Computed properties of TiPd5 (R32)

TiPd5 was derived from NbPd5 (R32) by replacing Nb by Ti.

Structure relaxed by r2SCAN in our DFT code. Relaxed separately: PBEsol (our DFT code).

Computing times, on virtual CPUs of a shared AMD EPYC server
Method | k-points | One run
r2SCAN (our DFT code) | 9×9×9 | 75 s on 1 CPU
PBEsol (our DFT code) | 9×9×9 | 48 s on 1 CPU
SCAN (VASP) | 9×9×9 | not given
HSE06 (our DFT code) | 7×7×7 | 56 s on 4 CPUs
One run is the wall time to compute the 6-atom cell from scratch, at fixed geometry with those k-points, plus any analysis of its bands, orbitals and charges, which differs between methods.

The plasma energy is the unscreened one, from the bands' slopes on the Fermi surface, which was sampled on a fine grid of its own, and not on the k-mesh. It is not the plasmon's energy, which is shifted by transitions between bands. Among metals that have been measured, Drude fits to optical data mostly come within 10% of such values for simple and noble metals. They are up to about 40% lower for transition metals and their compounds, and lower still for strongly correlated ones. The mean over directions is a root mean square. The resistivity is only the part that phonons cause in a perfect, ordered crystal, by the Boltzmann equation with harmonic phonons and no thermal expansion. In tests, half of 74 compounds measured 1.1 to 2 times r2SCAN's value, or 1.2 to 2.1 times PBEsol's, in part from their defects. A quarter measured more, carbides often several times as much, and a few about a third less than was computed. The mean over directions is the inverse of the mean conductivity, and is near a polycrystal's value.

The crystal is trigonal (R32). Its primitive cell in POSCAR format:
TiPd5
1.0
2.4002 1.3857 4.4689
-2.4002 1.3857 4.4689
0 -2.7715 4.4689
Ti Pd
1 5
Direct
0 0 0
0.3344 0.3344 0.3344
0.6656 0.6656 0.6656
0.1646 0.8354 0.5
0.5 0.1646 0.8354
0.8354 0.5 0.1646

Formation energy (eV/atom): r2SCAN gives −0.439, PBEsol gives −0.441
Volume per atom (Å³): r2SCAN gives 14.86, PBEsol gives 14.55
Resistivity from phonons at 300 K (mean over directions), in μΩ cm: r2SCAN gives 18.7, PBEsol gives 17.7
Drude plasma energy (mean over directions), in eV: r2SCAN gives 4.03, PBEsol gives 4.07

It has no band gap in r2SCAN, and the states at the Fermi level are mainly Pd d and Ti d. It has none in HSE06 either.

At 0 K, r2SCAN finds no imaginary vibration in a supercell of 162 atoms.